Crystal record: Ba2ZrPbO6 (C2/m)

Ba2ZrPbO6 was derived from Sr2ZrSnO6 (P21/c) by replacing Sn by Pb, then replacing Sr by Ba.

We optimised the atoms and lattice with plane-wave r2SCAN in VASP, keeping the symmetry. We then ran the hybrid HSE06 (VASP) on the result. For comparison we relaxed it with PBEsol (GPAW) and the machine-learned potential SevenNet-0.

Computing times, on virtual CPUs of a shared Intel Xeon server
Method | k-points | One run
r2SCAN (VASP) | 4×4×3 | not given
PBEsol (GPAW) | 4×4×3 | 4.7 min on 8 CPUs
r2SCAN+rVV10 (VASP) | 4×4×3 | not given
HSE06 (VASP) | 3×2×2 | not given
SevenNet-0 | n/a | under 1 s on 1 CPU
One run is the wall time to compute the 20-atom cell from scratch, at fixed geometry with those k-points, plus any analysis of its bands, orbitals and charges, which differs between methods.

Spin-orbit coupling is left out of the properties listed below, though the crystal holds Pb. Optical values are for the mean permittivity over polarisations, from direct transitions, broadened by 0.1 eV or more, and lack excitons, local fields and phonons. They have a k-mesh of their own (6×6×4), which can leave them a few per cent off. For HSE06 they come from the transitions of r2SCAN, all moved by the difference between the direct gaps, which can jump by a few tenths of an eV where that gap changes its k-point or its bands. The onset of absorption is not the band gap. In tests on known crystals, it was typically 23% too low in PBEsol and 8% too low in r2SCAN, but 9% too high with the hybrid HSE06. In tests on transparent crystals, the index at 589 nm was typically 11% too high in PBEsol and 6% too high in r2SCAN, and 3 or 4% off with the hybrid HSE06. In tests on known crystals, the index and extinction at 193 nm were typically 0.1 off, and at times 0.6. A method whose gap is too narrow can find absorption in a crystal that is really transparent at that wavelength.

Property | r2SCAN | HSE06 | PBEsol | SevenNet-0
Band gap (eV) | 2.64 | 3.68 | 2.30 | n/a
Formation energy (eV/atom) | −2.812 | n/a | −2.595 | −2.507
Volume per atom (Å³) | 15.26 | n/a | 15.01 | 15.85
Onset of strong absorption (10 per μm), in eV | 3.55 | 4.58 | 3.22 | n/a
Reflectance at 589 nm (%) | 15.1 | 12.9 | 17.5 | n/a
Refractive index at 589 nm | 2.27 | 2.12 | 2.44 | n/a
Extinction coefficient at 193 nm | 1.34 | 0.14 | 1.47 | n/a
Bulk modulus (GPa) | n/a | n/a | n/a | 124
Harmonic-mean electron mass (m_e) | 0.374 | n/a | n/a | n/a

In r2SCAN the valence edge is mainly O p; the conduction edge is mainly Pb s, O p and Zr d.

At 0 K, SevenNet-0 finds no imaginary vibration in a supercell of 80 atoms.

Monoclinic, C2/m (No. 12), with a = 10.383 Å, b = 5.995 Å, c = 6.015 Å, β = 125.4°
O 4i (0.2453, 0, 0.285), 8j (0.4795, 0.255, 0.225)
Ba 4i (0.7501, 0, 0.249)
Zr 2a (0, 0, 0)
Pb 2d (0, 1/2, 1/2)